Relaxed structures: ZnSe

In ZnSe, every Zn atom was replaced by Mg or Cd. Each began in the structure of ZnSe, and the atoms and the lattice relaxed within its symmetry.

ZnSe (R3m), relaxed in AM05 (VASP):
{"group": "R3m", "cell": {"a": 3.992, "c": 49.117}, "sites": [["Se", "3a", 0, 0, 0.05], ["Se", "3a", 0, 0, 0.1834], ["Se", "3a", 0, 0, 0.3166], ["Se", "3a", 0, 0, 0.45], ["Se", "3a", 0, 0, 0.5834], ["Zn", "3a", 0, 0, 0], ["Zn", "3a", 0, 0, 0.1334], ["Zn", "3a", 0, 0, 0.2668], ["Zn", "3a", 0, 0, 0.4001], ["Zn", "3a", 0, 0, 0.5335]]}

ZnSe (R3m), relaxed in LDA (CP2K):
{"group": "R3m", "cell": {"a": 3.944, "c": 48.592}, "sites": [["Se", "3a", 0, 0, 0.4166], ["Se", "3a", 0, 0, 0.55], ["Se", "3a", 0, 0, 0.6835], ["Se", "3a", 0, 0, 0.8167], ["Se", "3a", 0, 0, 0.9501], ["Zn", "3a", 0, 0, 0], ["Zn", "3a", 0, 0, 0.4665], ["Zn", "3a", 0, 0, 0.5999], ["Zn", "3a", 0, 0, 0.7332], ["Zn", "3a", 0, 0, 0.8665]]}

CdSe (R3m), relaxed in AM05 (VASP):
{"group": "R3m", "cell": {"a": 4.323, "c": 52.916}, "sites": [["Cd", "3a", 0, 0, 0.1333], ["Cd", "3a", 0, 0, 0.2666], ["Cd", "3a", 0, 0, 0.4], ["Cd", "3a", 0, 0, 0.5333], ["Cd", "3a", 0, 0, 0], ["Se", "3a", 0, 0, 0.0501], ["Se", "3a", 0, 0, 0.1834], ["Se", "3a", 0, 0, 0.3167], ["Se", "3a", 0, 0, 0.4501], ["Se", "3a", 0, 0, 0.5834]]}

CdSe (R3m), relaxed in LDA (CP2K):
{"group": "R3m", "cell": {"a": 4.268, "c": 52.385}, "sites": [["Cd", "3a", 0, 0, 0.4666], ["Cd", "3a", 0, 0, 0.6], ["Cd", "3a", 0, 0, 0.7333], ["Cd", "3a", 0, 0, 0.8666], ["Cd", "3a", 0, 0, 0], ["Se", "3a", 0, 0, 0.4166], ["Se", "3a", 0, 0, 0.55], ["Se", "3a", 0, 0, 0.6834], ["Se", "3a", 0, 0, 0.8166], ["Se", "3a", 0, 0, 0.95]]}
